Relaxed structures: Sn5Ge8Si

One point defect at a time was put into Sn5Ge8Si: Ge vacancy (site 1 of 8); Ge vacancy (site 6 of 8). The perfect cell has 42 atoms. Its lattice was held, and the atoms relaxed.

Sn5Ge8Si (Cm), relaxed in PBEsol:
{"group": "Cm", "cell": {"a": 7.319, "b": 4.223, "c": 24.334, "beta": 95.76}, "sites": [["Ge", "2a", 0.0353, 0, 0.1061], ["Ge", "2a", 0.2124, 0.5, 0.1369], ["Ge", "2a", 0.2855, 0, 0.8564], ["Ge", "2a", 0.3193, 0, 0.9582], ["Ge", "2a", 0.3602, 0.5, 0.5806], ["Ge", "2a", 0.394, 0.5, 0.6817], ["Ge", "2a", 0.4284, 0, 0.2852], ["Ge", "2a", 0.4622, 0, 0.3863], ["Si", "2a", 0.1092, 0.5, 0.8279], ["Sn", "2a", 0.0737, 0.5, 0.7205], ["Sn", "2a", 0.1419, 0, 0.4252], ["Sn", "2a", 0.1805, 0, 0.5418], ["Sn", "2a", 0.2487, 0.5, 0.2464], ["Sn", "2a", 0.4989, 0.5, 0.9966]]}

A neutral Ge vacancy (site 1 of 8) in Sn5Ge8Si (Cm), 42-atom cell, relaxed in PBEsol:
41
Lattice="6.337 3.6566 -0.0003 -0.0018 7.3163 0.0003 -2.1147 1.2209 24.2112" pbc="T T T"
Ge 2.133 3.645 2.423
Ge -0.031 7.304 2.42
Ge 4.22 7.347 2.42
Ge -0.002 4.878 3.196
Ge 4.22 4.882 3.195
Ge 2.104 8.536 3.195
Sn 0.01 4.871 5.874
Sn 4.224 4.893 5.873
Sn 2.096 8.527 5.874
Ge 4.221 9.755 6.819
Ge 0 2.439 6.861
Ge 2.111 6.095 6.861
Ge 0.001 2.439 9.326
Ge 2.111 6.095 9.326
Ge 4.221 9.755 9.295
Sn 2.118 3.654 10.29
Sn -0.007 7.312 10.283
Sn 4.224 7.322 10.282
Sn 2.112 3.657 13.149
Sn -0.006 7.316 13.138
Sn 4.221 7.319 13.137
Ge -0.005 4.88 14.113
Ge 4.227 4.881 14.114
Ge 2.108 8.531 14.114
Ge -0.01 4.883 16.579
Ge 4.234 4.883 16.58
Ge 2.11 8.524 16.58
Sn 0.019 2.449 17.561
Sn 2.112 6.075 17.561
Sn 4.206 9.764 17.558
Si 0.014 2.444 20.183
Si 2.114 6.082 20.183
Si 4.214 9.759 20.179
Ge 0 7.315 20.843
Ge 4.226 7.315 20.842
Ge 2.117 3.655 21.052
Ge -0.007 7.318 23.326
Ge 4.22 7.319 23.325
Sn 0.388 4.653 23.932
Sn 3.825 4.652 23.925
Sn 2.105 8.993 23.925

A neutral Ge vacancy (site 6 of 8) in Sn5Ge8Si (Cm), 42-atom cell, relaxed in PBEsol:
41
Lattice="6.337 3.6566 -0.0003 -0.0018 7.3163 0.0003 -2.1147 1.2209 24.2112" pbc="T T T"
Sn 2.116 3.642 0.019
Sn 6.334 3.658 0.019
Sn 4.239 7.32 0.019
Ge 2.121 3.649 2.704
Ge 0.005 7.312 2.704
Ge 4.236 7.311 2.704
Ge 0.033 4.886 3.478
Ge 4.21 4.884 3.472
Ge 2.12 8.501 3.478
Sn 0.307 5.042 6.189
Sn 3.913 5.056 6.177
Sn 2.122 8.186 6.189
Ge -0.003 2.429 6.905
Ge 4.23 9.761 6.905
Ge 2.099 6.103 8.454
Ge -0.011 2.438 9.348
Ge 4.219 9.763 9.348
Sn 2.101 3.871 10.127
Sn 0.177 7.213 10.139
Sn 4.033 7.218 10.127
Sn 2.103 3.688 12.998
Sn 0.01 7.309 13.007
Sn 4.193 7.307 12.998
Ge -0.019 4.875 13.985
Ge 4.225 4.876 13.986
Ge 2.104 8.552 13.985
Ge -0.015 4.873 16.455
Ge 4.226 4.876 16.456
Ge 2.108 8.549 16.455
Sn -0.003 2.438 17.436
Sn 2.104 6.1 17.412
Sn 4.222 9.757 17.436
Si 2.108 6.098 20.047
Si -0.002 2.438 20.061
Si 4.223 9.756 20.061
Ge 2.111 3.659 20.764
Ge -0.002 7.316 20.782
Ge 4.222 7.315 20.764
Ge 2.114 3.659 23.251
Ge 0.003 7.313 23.279
Ge 4.224 7.313 23.251
